Relaxed structures: Pd2GeO6

One point defect at a time was put into a sheet of Pd2GeO6: O vacancy (next to 1 Ge and 2 Pd); O vacancy (next to 2 Ge and 1 Pd); O vacancy (next to 3 Pd). The perfect cell has 27 atoms. Its lattice was held, and the atoms relaxed.

A neutral O vacancy (next to 1 Ge and 2 Pd) in a sheet of Pd2GeO6, 27-atom cell, relaxed in HSE06:
26
Lattice="-1.6698 8.7227 0 -6.7463 -5.8126 0 0 0 14.9945" pbc="T T F"
O -6.247 -4.116 6.546
O -3.876 -2.249 6.518
O -6.769 -1.39 6.546
O -4.497 0.703 6.539
O -2.272 2.579 6.46
O -5.032 3.501 6.539
O -1.58 -0.292 6.568
O -7.351 1.607 6.569
O -2.689 5.503 6.568
Ge -0.683 2.883 7.295
Ge -6.729 -5.791 7.538
Pd -4.528 -3.768 7.503
Pd -5.042 -1.078 7.503
Ge -7.835 -0.011 7.538
Pd -2.803 0.972 7.504
Pd -5.656 1.931 7.528
Pd -3.359 3.876 7.504
Pd -3.847 6.799 7.517
O -1.062 1.365 8.422
O -1.596 4.155 8.422
O -3.349 -0.657 8.477
O -6.254 0.253 8.456
O -3.94 2.26 8.483
O -6.832 3.271 8.456
O -4.468 5.188 8.477
O -2.167 7.12 8.489

A neutral O vacancy (next to 1 Ge and 2 Pd) in a sheet of Pd2GeO6, 27-atom cell, relaxed in PBEsol:
26
Lattice="-1.6776 8.7638 0 -6.7904 -5.8423 0 0 0 14.9945" pbc="T T F"
O -6.287 -4.147 6.518
O -3.905 -2.262 6.512
O -6.815 -1.39 6.518
O -1.6 -0.298 6.55
O -4.519 0.706 6.532
O -7.392 1.613 6.543
O -2.273 2.593 6.46
O -5.058 3.518 6.532
O -2.715 5.528 6.55
Ge -0.664 2.901 7.319
Ge -6.774 -5.825 7.532
Pd -4.565 -3.793 7.5
Pd -5.084 -1.082 7.5
Ge -7.887 -0.009 7.532
Pd -2.814 0.976 7.51
Pd -5.689 1.939 7.525
Pd -3.373 3.896 7.51
Pd -3.875 6.829 7.52
O -1.068 1.362 8.449
O -1.608 4.182 8.449
O -3.385 -0.663 8.487
O -6.282 0.253 8.465
O -3.967 2.269 8.496
O -6.863 3.287 8.465
O -4.509 5.208 8.487
O -2.177 7.154 8.506

A neutral O vacancy (next to 1 Ge and 2 Pd) in a sheet of Pd2GeO6, 27-atom cell, relaxed in r2SCAN:
26
Lattice="-1.6752 8.7509 0 -6.7936 -5.8363 0 0 0 14.9945" pbc="T T F"
O -2.269 2.59 6.447
O -6.299 -4.14 6.529
O -3.903 -2.259 6.505
O -6.824 -1.396 6.529
O -4.522 0.704 6.522
O -5.06 3.51 6.522
O -1.581 -0.294 6.551
O -7.405 1.606 6.553
O -2.695 5.523 6.551
Ge -0.679 2.894 7.301
Ge -6.777 -5.817 7.535
Pd -4.566 -3.786 7.506
Pd -5.083 -1.085 7.506
Ge -7.888 -0.014 7.535
Pd -2.817 0.974 7.507
Pd -5.693 1.934 7.526
Pd -3.375 3.889 7.507
Pd -3.868 6.819 7.522
O -1.059 1.367 8.437
O -1.596 4.172 8.437
O -3.38 -0.661 8.498
O -6.302 0.248 8.469
O -3.968 2.264 8.503
O -6.882 3.276 8.469
O -4.502 5.2 8.498
O -2.164 7.145 8.502

A neutral O vacancy (next to 2 Ge and 1 Pd) in a sheet of Pd2GeO6, 27-atom cell, relaxed in HSE06:
26
Lattice="-1.6698 8.7227 0 -6.7463 -5.8126 0 0 0 14.9945" pbc="T T F"
O -4.156 -2.303 6.384
O -6.23 -4.151 6.456
O -6.766 -1.351 6.456
O -4.474 0.654 6.541
O -5.029 3.555 6.541
O -1.535 -0.299 6.636
O -7.458 1.586 6.645
O -2.155 2.602 6.567
O -2.65 5.526 6.636
Ge -6.706 -5.646 7.368
Ge -7.761 -0.138 7.368
Pd -4.514 -3.848 7.463
Ge -7.3 -2.904 7.489
Pd -5.059 -0.999 7.463
Pd -2.772 0.97 7.535
Pd -5.67 1.929 7.505
Pd -3.331 3.89 7.535
Pd -3.767 6.814 7.672
O -5.7 -2.598 8.427
O -6.32 0.319 8.45
O -6.868 3.185 8.45
O -3.401 -0.642 8.488
O -1.033 1.32 8.464
O -3.968 2.255 8.462
O -1.585 4.207 8.464
O -4.511 5.156 8.488

A neutral O vacancy (next to 2 Ge and 1 Pd) in a sheet of Pd2GeO6, 27-atom cell, relaxed in PBEsol:
26
Lattice="-1.6776 8.7638 0 -6.7904 -5.8423 0 0 0 14.9945" pbc="T T F"
O -4.165 -2.311 6.388
O -6.274 -4.189 6.454
O -6.818 -1.346 6.454
O -4.506 0.656 6.529
O -2.172 2.613 6.548
O -5.063 3.568 6.529
O -1.555 -0.299 6.596
O -7.491 1.594 6.628
O -2.674 5.546 6.596
Ge -6.763 -5.696 7.401
Ge -7.829 -0.126 7.401
Pd -4.547 -3.875 7.466
Ge -7.345 -2.92 7.487
Pd -5.098 -1 7.466
Pd -2.787 0.976 7.528
Pd -5.705 1.936 7.507
Pd -3.348 3.906 7.528
Pd -3.792 6.845 7.626
O -5.736 -2.612 8.446
O -3.4 -0.665 8.482
O -6.341 0.316 8.477
O -1.052 1.321 8.489
O -3.987 2.265 8.472
O -6.894 3.207 8.477
O -1.608 4.226 8.489
O -4.524 5.205 8.482

A neutral O vacancy (next to 2 Ge and 1 Pd) in a sheet of Pd2GeO6, 27-atom cell, relaxed in r2SCAN:
26
Lattice="-1.6752 8.7509 0 -6.7936 -5.8363 0 0 0 14.9945" pbc="T T F"
O -6.284 -4.179 6.449
O -4.172 -2.311 6.371
O -6.825 -1.355 6.449
O -4.502 0.655 6.521
O -2.157 2.611 6.549
O -5.058 3.563 6.521
O -1.539 -0.302 6.614
O -7.512 1.586 6.635
O -2.658 5.546 6.614
Ge -6.758 -5.677 7.382
Ge -7.819 -0.137 7.382
Pd -4.546 -3.866 7.461
Ge -7.346 -2.918 7.484
Pd -5.094 -1.003 7.461
Pd -2.786 0.973 7.534
Pd -5.708 1.931 7.506
Pd -3.346 3.901 7.534
Pd -3.788 6.835 7.661
O -5.751 -2.613 8.442
O -3.414 -0.657 8.502
O -6.366 0.311 8.47
O -1.032 1.327 8.477
O -3.992 2.26 8.482
O -6.918 3.194 8.47
O -1.586 4.22 8.477
O -4.532 5.184 8.502

A neutral O vacancy (next to 3 Pd) in a sheet of Pd2GeO6, 27-atom cell, relaxed in HSE06:
26
Lattice="-1.6698 8.7227 0 -6.7463 -5.8126 0 0 0 14.9945" pbc="T T F"
O -6.232 -4.172 6.544
O -6.775 -1.332 6.544
O -4.466 0.623 6.532
O -7.353 1.607 6.502
O -5.033 3.587 6.532
O -1.624 -0.308 6.554
O -2.185 2.596 6.561
O -2.737 5.501 6.554
Ge -6.746 -5.799 7.455
Pd -4.516 -3.819 7.521
Pd -2.251 -1.938 7.54
Pd -5.05 -1.026 7.521
Ge -7.855 -0.01 7.455
Pd -2.78 0.972 7.519
Pd -5.642 1.934 7.457
Ge -0.56 2.907 7.499
Pd -3.338 3.885 7.519
O -6.268 0.332 8.42
O -6.816 3.192 8.42
O -2.158 7.122 8.436
O -5.681 -2.595 8.482
O -3.377 -0.664 8.487
O -1.058 1.304 8.451
O -3.952 2.258 8.468
O -1.615 4.213 8.451
O -4.496 5.185 8.487

A neutral O vacancy (next to 3 Pd) in a sheet of Pd2GeO6, 27-atom cell, relaxed in PBEsol:
26
Lattice="-1.6776 8.7638 0 -6.7904 -5.8423 0 0 0 14.9945" pbc="T T F"
O -6.263 -4.193 6.526
O -6.81 -1.338 6.526
O -1.644 -0.316 6.539
O -4.493 0.62 6.522
O -7.393 1.613 6.478
O -2.2 2.607 6.542
O -5.065 3.607 6.522
O -2.763 5.529 6.539
Ge -6.791 -5.834 7.457
Pd -4.544 -3.836 7.52
Pd -2.275 -1.95 7.541
Pd -5.08 -1.035 7.52
Ge -7.906 -0.008 7.457
Pd -2.797 0.975 7.519
Pd -5.678 1.941 7.455
Ge -0.562 2.921 7.497
Pd -3.357 3.903 7.519
O -6.299 0.334 8.434
O -6.848 3.206 8.434
O -5.711 -2.607 8.498
O -3.404 -0.666 8.497
O -1.067 1.307 8.468
O -3.978 2.267 8.479
O -1.627 4.233 8.468
O -4.528 5.205 8.497
O -2.165 7.156 8.453

A neutral O vacancy (next to 3 Pd) in a sheet of Pd2GeO6, 27-atom cell, relaxed in r2SCAN:
26
Lattice="-1.6752 8.7509 0 -6.7936 -5.8363 0 0 0 14.9945" pbc="T T F"
O -6.282 -4.193 6.531
O -6.828 -1.34 6.531
O -1.624 -0.309 6.539
O -4.492 0.62 6.512
O -7.407 1.606 6.485
O -2.184 2.606 6.544
O -5.062 3.599 6.512
O -2.741 5.521 6.539
Ge -6.794 -5.826 7.457
Pd -4.549 -3.833 7.518
Pd -2.27 -1.946 7.54
Pd -5.085 -1.035 7.518
Ge -7.907 -0.012 7.457
Pd -2.795 0.974 7.52
Pd -5.681 1.936 7.455
Ge -0.562 2.916 7.498
Pd -3.354 3.897 7.52
O -6.318 0.328 8.434
O -6.867 3.195 8.434
O -2.151 7.148 8.448
O -5.73 -2.609 8.496
O -3.405 -0.669 8.504
O -1.055 1.309 8.464
O -3.98 2.262 8.487
O -1.614 4.228 8.464
O -4.528 5.198 8.504
